Relaxed structures: Nb4InC2Se

In Nb4InC2Se, every Se atom was replaced by O, S or Te. Each began in the structure of Nb4InC2Se, and the atoms and the lattice relaxed within its symmetry.

Nb4InC2Se (P-6m2), relaxed in r2SCAN-L (VASP):
{"group": "P-6m2", "cell": {"a": 3.283, "c": 13.197}, "sites": [["C", "2h", "1/3", "2/3", 0.2652], ["In", "1e", "2/3", "1/3", 0], ["Nb", "2g", 0, 0, 0.181], ["Nb", "2i", "2/3", "1/3", 0.3529], ["Se", "1b", 0, 0, 0.5]]}

Nb4InC2O (P-6m2), relaxed in r2SCAN-L (VASP):
{"group": "P-6m2", "cell": {"a": 3.193, "c": 12.504}, "sites": [["C", "2h", "1/3", "2/3", 0.2869], ["In", "1e", "2/3", "1/3", 0], ["Nb", "2g", 0, 0, 0.1953], ["Nb", "2i", "2/3", "1/3", 0.3785], ["O", "1b", 0, 0, 0.5]]}

Nb4InC2S (P-6m2), relaxed in PBEsol (our DFT code):
{"group": "P-6m2", "cell": {"a": 3.212, "c": 12.916}, "sites": [["C", "2h", "1/3", "2/3", 0.2708], ["In", "1e", "2/3", "1/3", 0], ["Nb", "2g", 0, 0, 0.185], ["Nb", "2i", "2/3", "1/3", 0.3634], ["S", "1b", 0, 0, 0.5]]}

Nb4InC2S (P-6m2), relaxed in r2SCAN-L (VASP):
{"group": "P-6m2", "cell": {"a": 3.257, "c": 12.969}, "sites": [["C", "2h", "1/3", "2/3", 0.271], ["In", "1e", "2/3", "1/3", 0], ["Nb", "2g", 0, 0, 0.1854], ["Nb", "2i", "2/3", "1/3", 0.3622], ["S", "1b", 0, 0, 0.5]]}

Nb4InC2Te (P-6m2), relaxed in PBEsol (our DFT code):
{"group": "P-6m2", "cell": {"a": 3.254, "c": 13.606}, "sites": [["C", "2h", "1/3", "2/3", 0.2558], ["In", "1e", "2/3", "1/3", 0], ["Nb", "2g", 0, 0, 0.1731], ["Nb", "2i", "2/3", "1/3", 0.3406], ["Te", "1b", 0, 0, 0.5]]}

Nb4InC2Te (P-6m2), relaxed in r2SCAN-L (VASP):
{"group": "P-6m2", "cell": {"a": 3.31, "c": 13.605}, "sites": [["C", "2h", "1/3", "2/3", 0.2563], ["In", "1e", "2/3", "1/3", 0], ["Nb", "2g", 0, 0, 0.1741], ["Nb", "2i", "2/3", "1/3", 0.3404], ["Te", "1b", 0, 0, 0.5]]}
